Sc4AsP3S8Se8 (C2)

Sc4AsP3S8Se8 was modelled from InPS2Se2 (C2) by replacing 25% of the P by As in an ordered pattern, then replacing In by Sc.

How was it computed?
The geometry is from r2SCAN (VASP, 450 eV cutoff) under symmetry constraints. Single-point runs followed with the hybrid HSE06 (VASP). Values from PBEsol (VASP) follow a separate relaxation.

Computing times, on virtual CPUs of a shared Intel Xeon server
Method | k-points | One run
r2SCAN (VASP) | 3×3×3 | 4.2 min on 8 CPUs
PBEsol (VASP) | 3×3×3 | 6.4 min on 2 CPUs
HSE06 (VASP) | 2×2×2 | 12 min on 16 CPUs
One run is the wall time to compute the 24-atom cell from scratch, at fixed geometry with those k-points, plus any analysis of its bands, orbitals and charges, which differs between methods. Semilocal runs correct the energies, forces and stresses of HSE06 (VASP) for a coarse k-mesh, and a single run's time leaves them out.

An atom moved by 1.0 Å as the cell relaxed, so its bonds may not be those that it was built with. The cell's proportions changed by 45% as it relaxed. The formation energy's elemental references include orthorhombic P and the S8 molecule. The HSE06 k-mesh is coarse, which can put its gap about 0.05 eV off.

Where are the atoms?
Monoclinic, C2 (No. 5), with a = 21.154 Å, b = 7.695 Å, c = 8.066 Å, β = 111.5°
As 2a (0, 0.143, 0)
P 4c (0.2509, 0.648, 0.243), 2b (0, 0.653, 1/2)
S 4c (0.2480, 0.313, 0.560), 4c (0.4983, 0.300, 0.291), 4c (0.2508, 0.779, 0.025), 4c (0.0031, 0.303, 0.222)
Se 4c (0.1063, 0.003, 0.110), 4c (0.1508, 0.509, 0.151), 4c (0.4004, 0.012, 0.399), 4c (0.1515, 0.003, 0.643)
Sc 4c (0.3745, 0.247, 0.125), 4c (0.1264, 0.251, 0.378)

What is known of its stability?
At 0 K, the machine-learned potential PET-OMat-S finds it unstable, with imaginary vibration at the zone centre (down to 42i cm⁻¹).

What does the calculation predict?
Method | Band gap (eV) | Formation energy (eV/atom) | Volume per atom (Å³) | Harmonic-mean electron mass (m_e)
r2SCAN | 1.11 | −0.870 | 25.45 | 1.197
HSE06 | 1.78 | n/a | n/a | 1.115
PBEsol | 0.69 | −0.724 | 24.14 | 0.971

In r2SCAN the gap is direct; the valence edge is mainly Se p and S p.